Relaxed structures: TiMo2Al

In TiMo2Al, one Al atom in 16 was replaced by Ni or Ga. All runs used one cell of 64 atoms, in which the atoms and the lattice relaxed.

TiMo2Al (F-43m), relaxed in PBEsol:
{"group": "F-43m", "cell": {"a": 6.244}, "sites": [["Al", "4c", 0.25, 0.25, 0.25], ["Mo", "4b", 0, 0, 0.5], ["Mo", "4d", 0.25, 0.25, 0.75], ["Ti", "4a", 0, 0, 0]]}

TiMo2Al (F-43m), relaxed in r2SCAN+rVV10:
{"group": "F-43m", "cell": {"a": 6.271}, "sites": [["Al", "4c", 0.25, 0.25, 0.25], ["Mo", "4b", 0, 0, 0.5], ["Mo", "4d", 0.25, 0.25, 0.75], ["Ti", "4a", 0, 0, 0]]}

TiMo2Al (F-43m), relaxed in HSE06:
{"group": "F-43m", "cell": {"a": 6.26}, "sites": [["Al", "4c", 0.25, 0.25, 0.25], ["Mo", "4b", 0, 0, 0.5], ["Mo", "4d", 0.25, 0.25, 0.75], ["Ti", "4a", 0, 0, 0]]}

Ni substituting for Al in TiMo2Al (F-43m), 1 in 16, relaxed in r2SCAN:
{"group": "I-43m", "cell": {"a": 12.548}, "sites": [["Al", "6b", 0, 0, 0.5], ["Al", "24g", 0.0016, 0.2491, 0.2491], ["Mo", "8c", 0.1257, 0.1257, 0.8743], ["Mo", "8c", 0.2481, 0.2481, 0.2481], ["Mo", "12d", 0, 0.25, 0.5], ["Mo", "12e", 0, 0, 0.2507], ["Mo", "24g", 0.1246, 0.3753, 0.6247], ["Ni", "2a", 0, 0, 0], ["Ti", "8c", 0.1167, 0.1167, 0.1167], ["Ti", "24g", 0.1259, 0.3741, 0.3741]]}

Ni substituting for Al in TiMo2Al (F-43m), 1 in 16, relaxed in PBEsol:
{"group": "I-43m", "cell": {"a": 12.469}, "sites": [["Al", "6b", 0, 0, 0.5], ["Al", "24g", 0.0016, 0.2492, 0.2492], ["Mo", "8c", 0.1255, 0.1255, 0.8745], ["Mo", "8c", 0.2482, 0.2482, 0.2482], ["Mo", "12d", 0, 0.25, 0.5], ["Mo", "12e", 0, 0, 0.2507], ["Mo", "24g", 0.1246, 0.3753, 0.6247], ["Ni", "2a", 0, 0, 0], ["Ti", "8c", 0.1167, 0.1167, 0.1167], ["Ti", "24g", 0.1258, 0.1258, 0.6259]]}

Ni substituting for Al in TiMo2Al (F-43m), 1 in 16, relaxed in r2SCAN+rVV10:
{"group": "I-43m", "cell": {"a": 12.521}, "sites": [["Al", "6b", 0, 0, 0.5], ["Al", "24g", 0.0015, 0.2491, 0.2491], ["Mo", "8c", 0.1257, 0.1257, 0.8743], ["Mo", "8c", 0.2481, 0.2481, 0.2481], ["Mo", "12d", 0, 0.25, 0.5], ["Mo", "12e", 0, 0, 0.2507], ["Mo", "24g", 0.1246, 0.3753, 0.6247], ["Ni", "2a", 0, 0, 0], ["Ti", "8c", 0.1168, 0.1168, 0.1168], ["Ti", "24g", 0.1258, 0.3741, 0.3741]]}

Ni substituting for Al in TiMo2Al (F-43m), 1 in 16, relaxed in HSE06:
{"group": "I-43m", "cell": {"a": 12.499}, "sites": [["Al", "6b", 0, 0, 0.5], ["Al", "24g", 0.0019, 0.249, 0.249], ["Mo", "8c", 0.126, 0.126, 0.874], ["Mo", "8c", 0.2476, 0.2476, 0.2476], ["Mo", "12d", 0, 0.25, 0.5], ["Mo", "12e", 0, 0, 0.2508], ["Mo", "24g", 0.1246, 0.3754, 0.6246], ["Ni", "2a", 0, 0, 0], ["Ti", "8c", 0.1156, 0.1156, 0.1156], ["Ti", "24g", 0.1261, 0.3739, 0.3739]]}

Ga substituting for Al in TiMo2Al (F-43m), 1 in 16, relaxed in r2SCAN:
{"group": "I-43m", "cell": {"a": 12.565}, "sites": [["Al", "6b", 0, 0, 0.5], ["Al", "24g", 0.0002, 0.2499, 0.2499], ["Ga", "2a", 0, 0, 0], ["Mo", "8c", 0.1253, 0.1253, 0.8747], ["Mo", "8c", 0.2497, 0.2497, 0.2497], ["Mo", "12d", 0, 0.25, 0.5], ["Mo", "12e", 0, 0, 0.2502], ["Mo", "24g", 0.1249, 0.1249, 0.375], ["Ti", "8c", 0.1242, 0.1242, 0.1242], ["Ti", "24g", 0.125, 0.125, 0.6252]]}

Ga substituting for Al in TiMo2Al (F-43m), 1 in 16, relaxed in PBEsol:
{"group": "I-43m", "cell": {"a": 12.486}, "sites": [["Al", "6b", 0, 0, 0.5], ["Al", "24g", 0.0002, 0.2499, 0.2499], ["Ga", "2a", 0, 0, 0], ["Mo", "8c", 0.1253, 0.1253, 0.8747], ["Mo", "8c", 0.2496, 0.2496, 0.2496], ["Mo", "12d", 0, 0.25, 0.5], ["Mo", "12e", 0, 0, 0.2502], ["Mo", "24g", 0.1249, 0.1249, 0.375], ["Ti", "8c", 0.1241, 0.1241, 0.1241], ["Ti", "24g", 0.125, 0.125, 0.6252]]}

Ga substituting for Al in TiMo2Al (F-43m), 1 in 16, relaxed in r2SCAN+rVV10:
{"group": "I-43m", "cell": {"a": 12.538}, "sites": [["Al", "6b", 0, 0, 0.5], ["Al", "24g", 0.0002, 0.2499, 0.2499], ["Ga", "2a", 0, 0, 0], ["Mo", "8c", 0.1253, 0.1253, 0.8747], ["Mo", "8c", 0.2497, 0.2497, 0.2497], ["Mo", "12d", 0, 0.25, 0.5], ["Mo", "12e", 0, 0, 0.2501], ["Mo", "24g", 0.1249, 0.1249, 0.375], ["Ti", "8c", 0.1242, 0.1242, 0.1242], ["Ti", "24g", 0.125, 0.125, 0.6252]]}

Ga substituting for Al in TiMo2Al (F-43m), 1 in 16, relaxed in HSE06:
{"group": "I-43m", "cell": {"a": 12.517}, "sites": [["Al", "6b", 0, 0, 0.5], ["Al", "24g", 0.0002, 0.25, 0.25], ["Ga", "2a", 0, 0, 0], ["Mo", "8c", 0.1254, 0.1254, 0.8746], ["Mo", "8c", 0.2497, 0.2497, 0.2497], ["Mo", "12d", 0, 0.25, 0.5], ["Mo", "12e", 0, 0, 0.2501], ["Mo", "24g", 0.1249, 0.1249, 0.375], ["Ti", "8c", 0.1244, 0.1244, 0.1244], ["Ti", "24g", 0.125, 0.125, 0.6252]]}
